Relaxed structures: Pb5S2Se3

In Pb5S2Se3, one Pb atom in 15 (next to 3 S and 3 Se) was replaced by Al or Bi. All runs used one cell of 30 atoms, in which the atoms and the lattice relaxed.

Al substituting for Pb (next to 3 S and 3 Se) in Pb5S2Se3 (C2/m), 1 in 15, relaxed in PBE:
30
Lattice="7.1114 -6.4797 -0.024 7.1114 6.4797 -0.024 -5.2029 0 9.3" pbc="T T T"
Pb 7.177 -4.407 0.029
Pb 7.177 4.407 0.029
S 12.385 0 0.874
S 4.817 -1.725 1.046
S 4.817 1.725 1.046
Al 3.172 0 1.457
Pb 10.388 -2.254 1.72
Pb 10.388 2.254 1.72
Se 1.661 -1.826 2.65
Se 1.661 1.826 2.65
Se 8.488 0 2.756
Pb 6.378 -2.09 3.644
Pb -0.629 0 3.616
Pb 6.378 2.09 3.644
Se 4.53 -4.308 4.623
Se 4.623 0 4.637
Se 4.53 4.308 4.623
Pb 9.652 0 5.431
Pb 2.584 -2.15 5.638
Pb 2.584 2.15 5.638
Se 7.714 -2.172 6.49
Se 0.577 0 6.517
Se 7.714 2.172 6.49
Pb -1.374 -2.208 7.463
Pb 5.713 0 7.512
Pb -1.374 2.208 7.463
S 3.821 -2.173 8.373
S 3.821 2.173 8.373
S -3.257 0 8.707
Pb 1.782 0 9.272

Bi substituting for Pb (next to 3 S and 3 Se) in Pb5S2Se3 (C2/m), 1 in 15, relaxed in PBE:
30
Lattice="7.1362 -6.5076 -0.0374 7.1362 6.5076 -0.0374 -5.238 0 9.3314" pbc="T T T"
S 12.344 0 0.795
S 5.134 -2.062 0.909
S 5.134 2.062 0.909
Pb 10.435 -2.172 1.723
Pb 10.435 2.172 1.723
Bi 3.31 0 1.774
Se 1.401 -2.109 2.748
Se 1.401 2.109 2.748
Se 8.491 0 2.756
Pb 6.463 -2.168 3.636
Pb 6.463 2.168 3.636
Pb -0.679 0 3.685
Se 4.521 0 4.52
Se 4.519 -4.338 4.624
Se 4.519 4.338 4.624
Pb 9.702 0 5.544
Pb 2.57 -2.178 5.652
Pb 2.57 2.178 5.652
Se 7.69 -2.172 6.476
Se 0.555 0 6.511
Se 7.69 2.172 6.476
Pb -1.395 -2.183 7.517
Pb 5.746 0 7.536
Pb -1.395 2.183 7.517
S 3.81 -2.172 8.378
S 3.81 2.172 8.378
S -3.33 0 8.536
Pb 1.922 -4.364 9.29
Pb 1.9 0 9.283
Pb 1.922 4.364 9.29
